Crystal record: Ni6SbAs (Cmmm)

This crystal was derived from Ni3Sb (I4/mmm) by replacing 50% of the Sb by Bi in an ordered pattern, then replacing Bi by As.

Our DFT code relaxed the cell in r2SCAN, with our DFT code's soft PAW datasets, plane waves to 500 eV, Gaussian smearing of 0.1 eV. A copy was also relaxed with PBEsol (our DFT code) and the machine-learned potential PET-OMat-S.

Computing times, on virtual CPUs of a shared AMD EPYC server
Method | k-points | One run
r2SCAN (our DFT code) | 9×9×7 | 86 s on 1 CPU
PBEsol (our DFT code) | 9×9×7 | 47 s on 1 CPU
r2SCAN (our DFT code, second run) | 9×9×7 | 47 s on 1 CPU
PET-OMat-S | n/a | under 1 s on 1 CPU
PBEsol+DMFT (w2dynamics) | 8×8×6 | not given
One run is the wall time to compute the 8-atom cell from scratch, at fixed geometry with those k-points, plus any analysis of its bands, orbitals and charges, which differs between methods. DMFT's k-points and times are for primitive cells, which can have fewer atoms, and one run covers its bands and all the iterations of its loop.

A machine-learned potential finds that this structure, once disturbed, distorts and gains at least 20 meV per atom. The properties listed below are for a state with no moment on Ni. The density of states is a broadened average over interpolated bands, and can be 20% or more from the value at the Fermi level itself.

Method | Formation energy (eV/atom) | Volume per atom (Å³) | Bulk modulus (GPa) | Density of states at E_F (states/eV per atom)
r2SCAN | −0.069 | 11.90 | n/a | 0.81
PBEsol | −0.147 | 11.78 | 198 | 0.85
PET-OMat-S | −0.110 | 12.25 | 167 | n/a

It has no band gap in r2SCAN, and the states at the Fermi level are mainly Ni d. VdW-DF2 in the program VASP has no result, as it relaxes the crystal to another structure. The hybrid HSE06 in our DFT code has no result, as it relaxes the crystal to another structure. Dynamical mean-field theory (PBEsol+DMFT in w2dynamics; U = 8.5 eV and J = 0.93 eV on Ni d; a static U of 2 eV on As p and 2 eV on Sb p) describes the paramagnet at 600 K. Such results depend on U and J, and some true Mott insulators stay metals. The paramagnet is a Fermi liquid. It has a mass enhancement of 1.5 and no large unscreened d moment.

At 0 K, r2SCAN finds it unstable, with imaginary vibration at the zone centre (down to 65i cm⁻¹).

The crystal is orthorhombic (Cmmm). Its primitive cell in JSON:
{"lattice_angstrom": [[-1.8269, 1.8269, 3.5332], [1.8269, -1.8269, 3.5332], [3.6869, 3.6869, 0.0]], "species": ["Ni", "Ni", "Ni", "Ni", "Ni", "Ni", "As", "Sb"], "fractional": [[0.0, 0.0, 0.0], [0.5, 0.5, 0.5], [0.5, 0.0, 0.2402], [0.0, 0.5, 0.7598], [0.0, 0.5, 0.2402], [0.5, 0.0, 0.7598], [0.5, 0.5, 0.0], [0.0, 0.0, 0.5]]}